Relaxed structures: CaF2

The amount of O in CaF2 was varied, by putting it in place of one F atom in cells of 48, 24 and 12 atoms. In each cell the atoms and the lattice relaxed.

CaF2 (Fm-3m), relaxed in LDA (GPAW):
{"group": "Fm-3m", "cell": {"a": 5.308}, "sites": [["Ca", "4a", 0, 0, 0], ["F", "8c", 0.25, 0.25, 0.25]]}

O substituting for F in CaF2 (Fm-3m), 3.12% O, spin-polarized, relaxed in r2SCAN (our DFT code):
{"group": "I-43m", "cell": {"a": 10.89}, "sites": [["Ca", "8c", 0.1263, 0.1263, 0.8737], ["Ca", "24g", 0.1249, 0.1249, 0.375], ["F", "6b", 0, 0, 0.5], ["F", "8c", 0.2492, 0.2492, 0.2492], ["F", "12d", 0, 0.25, 0.5], ["F", "12e", 0, 0, 0.2509], ["F", "24g", 0.0004, 0.2503, 0.7497], ["O", "2a", 0, 0, 0]]}

O substituting for F in CaF2 (Fm-3m), 3.12% O, spin-polarized, relaxed in PBEsol (our DFT code):
{"group": "I-43m", "cell": {"a": 10.851}, "sites": [["Ca", "8c", 0.126, 0.126, 0.874], ["Ca", "24g", 0.125, 0.125, 0.375], ["F", "6b", 0, 0, 0.5], ["F", "8c", 0.2494, 0.2494, 0.2494], ["F", "12d", 0, 0.25, 0.5], ["F", "12e", 0, 0, 0.2508], ["F", "24g", 0.0003, 0.2503, 0.7497], ["O", "2a", 0, 0, 0]]}

O substituting for F in CaF2 (Fm-3m), 3.12% O, spin-polarized, relaxed in r2SCAN+D4 (our DFT code):
{"group": "I-43m", "cell": {"a": 10.869}, "sites": [["Ca", "8c", 0.1263, 0.1263, 0.8737], ["Ca", "24g", 0.1249, 0.1249, 0.375], ["F", "6b", 0, 0, 0.5], ["F", "8c", 0.2492, 0.2492, 0.2492], ["F", "12d", 0, 0.25, 0.5], ["F", "12e", 0, 0, 0.2509], ["F", "24g", 0.0004, 0.2503, 0.7497], ["O", "2a", 0, 0, 0]]}

O substituting for F in CaF2 (Fm-3m), 6.25% O, spin-polarized, relaxed in r2SCAN (our DFT code):
24
Lattice="0.0343 -7.7226 -0.0035 -3.8417 -3.8417 5.4329 -3.8467 -3.8467 -5.44" pbc="T T T"
F -3.851 -9.607 -4.084
F -3.826 -5.762 -4.097
Ca -1.924 -9.611 -2.723
Ca -5.758 -5.773 -2.721
F -5.74 -11.56 -1.367
F -3.826 -9.638 -1.367
F -1.892 -7.72 -1.364
F -3.827 -5.785 -1.364
F -1.904 -3.841 -1.38
F -5.771 -7.707 -1.347
Ca -3.809 -7.718 -0.009
Ca -0.001 -7.688 -0.004
Ca -3.839 -3.854 -0.007
F -5.744 -11.556 1.345
F -3.769 -9.684 1.353
O -5.722 -7.731 1.353
F -1.898 -7.71 1.36
F -3.849 -5.786 1.37
F -1.905 -3.86 1.356
Ca -5.735 -9.644 2.715
Ca -1.92 -5.78 2.724
F -3.815 -9.627 4.073
F -3.85 -5.756 4.073
Ca -3.827 -7.687 5.422

O substituting for F in CaF2 (Fm-3m), 6.25% O, spin-polarized, relaxed in PBEsol (our DFT code):
24
Lattice="0.0381 -7.6947 -0.0042 -3.8253 -3.8253 5.4098 -3.8313 -3.8313 -5.4182" pbc="T T T"
F -3.834 -9.569 -4.068
F -3.806 -5.737 -4.082
Ca -1.916 -9.577 -2.716
Ca -5.734 -5.747 -2.709
F -5.713 -11.516 -1.363
F -3.81 -9.603 -1.362
F -1.881 -7.692 -1.359
F -3.811 -5.761 -1.359
F -1.895 -3.826 -1.379
F -5.746 -7.678 -1.338
Ca -3.797 -7.69 -0.005
Ca 0.004 -7.657 -0.001
Ca -3.825 -3.838 -0.008
F -5.717 -11.51 1.335
F -3.747 -9.65 1.346
O -5.695 -7.702 1.346
F -1.887 -7.681 1.357
F -3.835 -5.766 1.365
F -1.896 -3.845 1.35
Ca -5.707 -9.6 2.697
Ca -1.91 -5.76 2.714
F -3.794 -9.588 4.054
F -3.832 -5.735 4.055
Ca -3.807 -7.656 5.396

O substituting for F in CaF2 (Fm-3m), 6.25% O, spin-polarized, relaxed in r2SCAN+D4 (our DFT code):
24
Lattice="0.0342 -7.7074 -0.0034 -3.8342 -3.8342 5.4223 -3.839 -3.839 -5.4292" pbc="T T T"
F -3.844 -9.588 -4.075
F -3.818 -5.751 -4.089
Ca -1.92 -9.592 -2.718
Ca -5.746 -5.762 -2.715
F -5.729 -11.537 -1.364
F -3.818 -9.62 -1.364
F -1.889 -7.704 -1.361
F -3.819 -5.774 -1.361
F -1.9 -3.834 -1.377
F -5.759 -7.692 -1.344
Ca -3.802 -7.703 -0.009
Ca 0 -7.673 -0.003
Ca -3.831 -3.847 -0.007
F -5.732 -11.533 1.343
F -3.763 -9.664 1.35
O -5.712 -7.715 1.35
F -1.894 -7.695 1.358
F -3.841 -5.775 1.368
F -1.902 -3.851 1.354
Ca -5.724 -9.625 2.709
Ca -1.916 -5.768 2.719
F -3.807 -9.609 4.065
F -3.843 -5.745 4.065
Ca -3.819 -7.672 5.411

O substituting for F in CaF2 (Fm-3m), 6.25% O, spin-polarized, relaxed in HSE06 (our DFT code):
24
Lattice="0.0313 -7.7632 -0.0033 -3.8636 -3.8636 5.464 -3.8683 -3.8683 -5.4706" pbc="T T T"
F -3.866 -9.669 -4.106
F -3.854 -5.792 -4.12
Ca -1.937 -9.659 -2.736
Ca -5.792 -5.806 -2.737
F -5.774 -11.624 -1.374
F -3.852 -9.685 -1.375
F -1.905 -7.761 -1.371
F -5.808 -7.746 -1.356
F -3.849 -5.818 -1.371
F -1.92 -3.858 -1.386
Ca -3.832 -7.758 -0.01
Ca -0.007 -7.729 -0.006
Ca -3.86 -3.875 -0.005
F -5.783 -11.616 1.357
F -3.787 -9.742 1.361
O -5.743 -7.787 1.361
F -1.914 -7.747 1.366
F -3.875 -5.812 1.378
F -1.911 -3.886 1.364
Ca -5.772 -9.698 2.732
Ca -1.932 -5.81 2.739
F -3.845 -9.678 4.097
F -3.871 -5.79 4.096
Ca -3.852 -7.729 5.454

O substituting for F in CaF2 (Fm-3m), 12.5% O, spin-polarized, relaxed in r2SCAN (our DFT code):
{"group": "P-43m", "cell": {"a": 5.457}, "sites": [["Ca", "4e", 0.248, 0.248, 0.752], ["F", "1a", 0, 0, 0], ["F", "3c", 0, 0.5, 0.5], ["F", "3d", 0, 0, 0.5], ["O", "1b", 0.5, 0.5, 0.5]]}

O substituting for F in CaF2 (Fm-3m), 12.5% O, spin-polarized, relaxed in PBEsol (our DFT code):
{"group": "P-43m", "cell": {"a": 5.435}, "sites": [["Ca", "4e", 0.2482, 0.2482, 0.7518], ["F", "1a", 0, 0, 0], ["F", "3c", 0, 0.5, 0.5], ["F", "3d", 0, 0, 0.5], ["O", "1b", 0.5, 0.5, 0.5]]}

O substituting for F in CaF2 (Fm-3m), 12.5% O, spin-polarized, relaxed in LDA (GPAW):
{"group": "P-43m", "cell": {"a": 5.326}, "sites": [["Ca", "4e", 0.2481, 0.2481, 0.7519], ["F", "1a", 0, 0, 0], ["F", "3c", 0, 0.5, 0.5], ["F", "3d", 0, 0, 0.5], ["O", "1b", 0.5, 0.5, 0.5]]}

O substituting for F in CaF2 (Fm-3m), 12.5% O, spin-polarized, relaxed in r2SCAN+D4 (our DFT code):
{"group": "P-43m", "cell": {"a": 5.446}, "sites": [["Ca", "4e", 0.248, 0.248, 0.752], ["F", "1a", 0, 0, 0], ["F", "3c", 0, 0.5, 0.5], ["F", "3d", 0, 0, 0.5], ["O", "1b", 0.5, 0.5, 0.5]]}

O substituting for F in CaF2 (Fm-3m), 12.5% O, spin-polarized, relaxed in rMS-RPBEl (VASP):
{"group": "P-43m", "cell": {"a": 5.598}, "sites": [["Ca", "4e", 0.2483, 0.2483, 0.7517], ["F", "1a", 0, 0, 0], ["F", "3c", 0, 0.5, 0.5], ["F", "3d", 0, 0, 0.5], ["O", "1b", 0.5, 0.5, 0.5]]}

O substituting for F in CaF2 (Fm-3m), 12.5% O, spin-polarized, relaxed in HSE06 (our DFT code):
{"group": "P-43m", "cell": {"a": 5.485}, "sites": [["Ca", "4e", 0.2478, 0.2478, 0.7522], ["F", "1a", 0, 0, 0], ["F", "3c", 0, 0.5, 0.5], ["F", "3d", 0, 0, 0.5], ["O", "1b", 0.5, 0.5, 0.5]]}
